Relaxed structures: Mg2SiO4

In Mg2SiO4, one Si atom in 8 was replaced by Mo, Pd or Pb. All runs used one cell of 56 atoms, in which the atoms and the lattice relaxed.

Mo substituting for Si in Mg2SiO4 (Fd-3m), 1 in 8, spin-polarized, relaxed in r2SCAN:
{"group": "P-43m", "cell": {"a": 8.123}, "sites": [["Mg", "4e", 0.3753, 0.3753, 0.3753], ["Mg", "12i", 0.1283, 0.1283, 0.3806], ["Mo", "1a", 0, 0, 0], ["O", "4e", 0.1365, 0.1365, 0.1365], ["O", "4e", 0.3687, 0.3687, 0.6313], ["O", "12i", 0.1199, 0.3829, 0.3829], ["O", "12i", 0.1305, 0.1305, 0.6332], ["Si", "3c", 0, 0.5, 0.5], ["Si", "4e", 0.2501, 0.2501, 0.7499]]}

Mo substituting for Si in Mg2SiO4 (Fd-3m), 1 in 8, spin-polarized, relaxed in PBEsol:
{"group": "P-43m", "cell": {"a": 8.138}, "sites": [["Mg", "4e", 0.3753, 0.3753, 0.3753], ["Mg", "12i", 0.1281, 0.1281, 0.3804], ["Mo", "1a", 0, 0, 0], ["O", "4e", 0.1359, 0.1359, 0.1359], ["O", "4e", 0.3689, 0.3689, 0.6311], ["O", "12i", 0.1201, 0.3826, 0.3826], ["O", "12i", 0.1302, 0.1302, 0.6329], ["Si", "3c", 0, 0.5, 0.5], ["Si", "4e", 0.2501, 0.2501, 0.7499]]}

Mo substituting for Si in Mg2SiO4 (Fd-3m), 1 in 8, spin-polarized, relaxed in r2SCAN+rVV10:
{"group": "P-43m", "cell": {"a": 8.106}, "sites": [["Mg", "4e", 0.3753, 0.3753, 0.3753], ["Mg", "12i", 0.1282, 0.1282, 0.3806], ["Mo", "1a", 0, 0, 0], ["O", "4e", 0.1366, 0.1366, 0.1366], ["O", "4e", 0.3688, 0.3688, 0.6312], ["O", "12i", 0.12, 0.3828, 0.3828], ["O", "12i", 0.1303, 0.1303, 0.6331], ["Si", "3c", 0, 0.5, 0.5], ["Si", "4e", 0.2501, 0.2501, 0.7499]]}

Mo substituting for Si in Mg2SiO4 (Fd-3m), 1 in 8, spin-polarized, relaxed in HSE06:
{"group": "P-43m", "cell": {"a": 8.121}, "sites": [["Mg", "4e", 0.3753, 0.3753, 0.3753], ["Mg", "12i", 0.1283, 0.1283, 0.3804], ["Mo", "1a", 0, 0, 0], ["O", "4e", 0.1359, 0.1359, 0.1359], ["O", "4e", 0.3687, 0.3687, 0.6313], ["O", "12i", 0.1198, 0.383, 0.383], ["O", "12i", 0.1307, 0.1307, 0.6332], ["Si", "3c", 0, 0.5, 0.5], ["Si", "4e", 0.2502, 0.2502, 0.7498]]}

Pd substituting for Si in Mg2SiO4 (Fd-3m), 1 in 8, spin-polarized, relaxed in r2SCAN:
{"group": "P-43m", "cell": {"a": 8.133}, "sites": [["Mg", "4e", 0.3753, 0.3753, 0.3753], ["Mg", "12i", 0.1285, 0.1285, 0.382], ["O", "4e", 0.1401, 0.1401, 0.1401], ["O", "4e", 0.368, 0.368, 0.632], ["O", "12i", 0.1199, 0.3832, 0.3832], ["O", "12i", 0.1301, 0.1301, 0.6332], ["Pd", "1a", 0, 0, 0], ["Si", "3c", 0, 0.5, 0.5], ["Si", "4e", 0.2492, 0.2492, 0.7508]]}

Pd substituting for Si in Mg2SiO4 (Fd-3m), 1 in 8, spin-polarized, relaxed in PBEsol (doubtful):
{"group": "P-43m", "cell": {"a": 8.142}, "sites": [["Mg", "4e", 0.3753, 0.3753, 0.3753], ["Mg", "12i", 0.1278, 0.1278, 0.3814], ["O", "4e", 0.1384, 0.1384, 0.1384], ["O", "4e", 0.3685, 0.3685, 0.6315], ["O", "12i", 0.1202, 0.3827, 0.3827], ["O", "12i", 0.1301, 0.1301, 0.6325], ["Pd", "1a", 0, 0, 0], ["Si", "3c", 0, 0.5, 0.5], ["Si", "4e", 0.2494, 0.2494, 0.7506]]}

Pd substituting for Si in Mg2SiO4 (Fd-3m), 1 in 8, spin-polarized, relaxed in r2SCAN+rVV10:
{"group": "P-43m", "cell": {"a": 8.115}, "sites": [["Mg", "4e", 0.3753, 0.3753, 0.3753], ["Mg", "12i", 0.1284, 0.1284, 0.382], ["O", "4e", 0.1401, 0.1401, 0.1401], ["O", "4e", 0.3682, 0.3682, 0.6318], ["O", "12i", 0.1201, 0.383, 0.383], ["O", "12i", 0.1299, 0.1299, 0.6332], ["Pd", "1a", 0, 0, 0], ["Si", "3c", 0, 0.5, 0.5], ["Si", "4e", 0.2492, 0.2492, 0.7508]]}

Pb substituting for Si in Mg2SiO4 (Fd-3m), 1 in 8, relaxed in r2SCAN:
{"group": "P-43m", "cell": {"a": 8.152}, "sites": [["Mg", "4e", 0.3754, 0.3754, 0.3754], ["Mg", "12i", 0.1296, 0.1296, 0.3833], ["O", "4e", 0.1443, 0.1443, 0.1443], ["O", "4e", 0.3683, 0.3683, 0.6317], ["O", "12i", 0.1202, 0.3838, 0.3838], ["O", "12i", 0.1302, 0.1302, 0.6342], ["Pb", "1a", 0, 0, 0], ["Si", "3c", 0, 0.5, 0.5], ["Si", "4e", 0.25, 0.25, 0.75]]}

Pb substituting for Si in Mg2SiO4 (Fd-3m), 1 in 8, relaxed in PBEsol:
{"group": "P-43m", "cell": {"a": 8.169}, "sites": [["Mg", "4e", 0.3754, 0.3754, 0.3754], ["Mg", "12i", 0.1295, 0.1295, 0.3834], ["O", "4e", 0.1443, 0.1443, 0.1443], ["O", "4e", 0.3686, 0.3686, 0.6314], ["O", "12i", 0.1204, 0.3836, 0.3836], ["O", "12i", 0.1299, 0.1299, 0.634], ["Pb", "1a", 0, 0, 0], ["Si", "3c", 0, 0.5, 0.5], ["Si", "4e", 0.2499, 0.2499, 0.7501]]}

Pb substituting for Si in Mg2SiO4 (Fd-3m), 1 in 8, relaxed in r2SCAN+rVV10:
{"group": "P-43m", "cell": {"a": 8.135}, "sites": [["Mg", "4e", 0.3754, 0.3754, 0.3754], ["Mg", "12i", 0.1295, 0.1295, 0.3833], ["O", "4e", 0.1443, 0.1443, 0.1443], ["O", "4e", 0.3684, 0.3684, 0.6316], ["O", "12i", 0.1203, 0.3837, 0.3837], ["O", "12i", 0.13, 0.13, 0.6341], ["Pb", "1a", 0, 0, 0], ["Si", "3c", 0, 0.5, 0.5], ["Si", "4e", 0.2499, 0.2499, 0.7501]]}

Pb substituting for Si in Mg2SiO4 (Fd-3m), 1 in 8, relaxed in HSE06:
{"group": "P-43m", "cell": {"a": 8.149}, "sites": [["Mg", "4e", 0.3754, 0.3754, 0.3754], ["Mg", "12i", 0.1297, 0.1297, 0.3831], ["O", "4e", 0.1435, 0.1435, 0.1435], ["O", "4e", 0.3683, 0.3683, 0.6317], ["O", "12i", 0.12, 0.3839, 0.3839], ["O", "12i", 0.1304, 0.1304, 0.6342], ["Pb", "1a", 0, 0, 0], ["Si", "3c", 0, 0.5, 0.5], ["Si", "4e", 0.2501, 0.2501, 0.7499]]}
